Relaxed structures: TiFeCoSn

Films of TiFeCoSn with (110) faces were cut to different thicknesses. Each has the bulk's composition, and bare surfaces. The in-plane lattice was held at the bulk's, and all atoms relaxed.

TiFeCoSn (F-43m), spin-polarized, relaxed in r2SCAN+rVV10 (doubtful):
{"group": "F-43m", "cell": {"a": 6.047}, "sites": [["Co", "4d", 0.25, 0.25, 0.75], ["Fe", "4c", 0.25, 0.25, 0.25], ["Sn", "4b", 0, 0, 0.5], ["Ti", "4a", 0, 0, 0]]}

The (110) surface of TiFeCoSn (F-43m), 4.2 Å film, spin-polarized, relaxed in r2SCAN (doubtful):
8
Lattice="6.0743 0 0 0 4.2952 0 0 0 15.1159" pbc="T T F"
Sn 0.033 2.148 6.14
Fe 4.601 0 6.576
Ti 2.97 2.148 6.576
Co 1.507 0 6.728
Co 4.544 2.148 8.388
Ti 6.008 0 8.54
Fe 1.564 2.148 8.54
Sn 3.07 0 8.976

The (110) surface of TiFeCoSn (F-43m), 4.2 Å film, spin-polarized, relaxed in PBEsol:
8
Lattice="5.9847 0 0 0 4.2318 0 0 0 15.1159" pbc="T T F"
Sn 0.002 2.116 6.2
Ti 2.93 2.116 6.623
Co 1.397 0 6.726
Fe 4.648 0 6.753
Fe 1.655 2.116 8.363
Co 4.39 2.116 8.39
Ti 5.923 0 8.493
Sn 2.994 0 8.916

The (110) surface of TiFeCoSn (F-43m), 4.2 Å film, spin-polarized, relaxed in r2SCAN+rVV10 (doubtful):
8
Lattice="6.0465 0 0 0 4.2755 0 0 0 15.1159" pbc="T T F"
Sn 0.032 2.138 6.143
Fe 4.57 0 6.57
Ti 2.964 2.138 6.578
Co 1.504 0 6.725
Co 4.527 2.138 8.391
Ti 5.987 0 8.538
Fe 1.547 2.138 8.546
Sn 3.055 0 8.973

The (110) surface of TiFeCoSn (F-43m), 6.3 Å film, spin-polarized, relaxed in r2SCAN (doubtful):
12
Lattice="6.0743 0 0 0 4.2952 0 0 0 17.2318" pbc="T T F"
Fe 4.544 0 6.321
Sn 0.015 2.148 6.276
Co 1.554 0 6.511
Ti 2.99 2.148 6.597
Sn 3.068 0 8.616
Ti 6.066 0 8.616
Fe 1.488 2.148 8.616
Co 4.582 2.148 8.616
Ti 2.99 2.148 10.634
Co 1.554 0 10.72
Fe 4.544 0 10.91
Sn 0.015 2.148 10.956

The (110) surface of TiFeCoSn (F-43m), 6.3 Å film, spin-polarized, relaxed in PBEsol (doubtful):
12
Lattice="5.9847 0 0 0 4.2318 0 0 0 17.2318" pbc="T T F"
Sn 0.014 2.116 6.259
Fe 4.555 0 6.61
Ti 2.984 2.116 6.592
Co 1.422 0 6.665
Sn 2.999 0 8.616
Ti 5.983 0 8.616
Fe 1.481 2.116 8.616
Co 4.501 2.116 8.616
Co 1.422 0 10.567
Fe 4.555 0 10.622
Ti 2.984 2.116 10.64
Sn 0.014 2.116 10.972

The (110) surface of TiFeCoSn (F-43m), 6.3 Å film, spin-polarized, relaxed in r2SCAN+rVV10 (doubtful):
12
Lattice="6.0465 0 0 0 4.2755 0 0 0 17.2318" pbc="T T F"
Fe 4.526 0 6.337
Sn 0.014 2.138 6.279
Co 1.543 0 6.519
Ti 2.977 2.138 6.596
Sn 3.052 0 8.616
Ti 6.041 0 8.616
Fe 1.48 2.138 8.616
Co 4.562 2.138 8.616
Ti 2.977 2.138 10.636
Co 1.543 0 10.712
Fe 4.526 0 10.895
Sn 0.014 2.138 10.952

The (110) surface of TiFeCoSn (F-43m), 8.5 Å film, spin-polarized, relaxed in r2SCAN (doubtful):
16
Lattice="6.0743 0 0 0 4.2952 0 0 0 19.3477" pbc="T T F"
Sn 0.01 2.148 6.238
Fe 4.517 0 6.318
Co 1.578 0 6.518
Ti 2.964 2.148 6.573
Ti 0.001 0 8.549
Fe 1.528 2.148 8.518
Co 4.567 2.148 8.53
Sn 3.058 0 8.672
Sn 0.021 2.148 10.676
Co 1.53 0 10.818
Fe 4.565 0 10.83
Ti 3.038 2.148 10.799
Ti 6.001 0 12.775
Co 4.615 2.148 12.83
Fe 1.48 2.148 13.03
Sn 3.047 0 13.11

The (110) surface of TiFeCoSn (F-43m), 8.5 Å film, spin-polarized, relaxed in PBEsol (doubtful):
16
Lattice="5.9847 0 0 0 4.2318 0 0 0 19.3477" pbc="T T F"
Sn 0.009 2.116 6.232
Ti 2.982 2.116 6.602
Co 1.408 0 6.701
Fe 4.577 0 6.68
Fe 1.492 2.116 8.545
Ti 5.981 0 8.585
Co 4.496 2.116 8.565
Sn 2.995 0 8.669
Sn 0.003 2.116 10.679
Co 1.504 0 10.782
Fe 4.484 0 10.803
Ti 2.988 2.116 10.763
Co 4.4 2.116 12.647
Ti 5.974 0 12.746
Fe 1.584 2.116 12.668
Sn 3.001 0 13.116

The (110) surface of TiFeCoSn (F-43m), 8.5 Å film, spin-polarized, relaxed in r2SCAN+rVV10 (doubtful):
16
Lattice="6.0465 0 0 0 4.2755 0 0 0 19.3477" pbc="T T F"
Sn 0.01 2.138 6.247
Fe 4.493 0 6.327
Co 1.571 0 6.525
Ti 2.952 2.138 6.576
Fe 1.519 2.138 8.523
Co 4.548 2.138 8.533
Ti 0.002 0 8.554
Sn 3.044 0 8.674
Sn 0.021 2.138 10.674
Co 1.525 0 10.815
Fe 4.543 0 10.825
Ti 3.026 2.138 10.794
Ti 5.975 0 12.772
Co 4.594 2.138 12.823
Fe 1.47 2.138 13.02
Sn 3.033 0 13.101
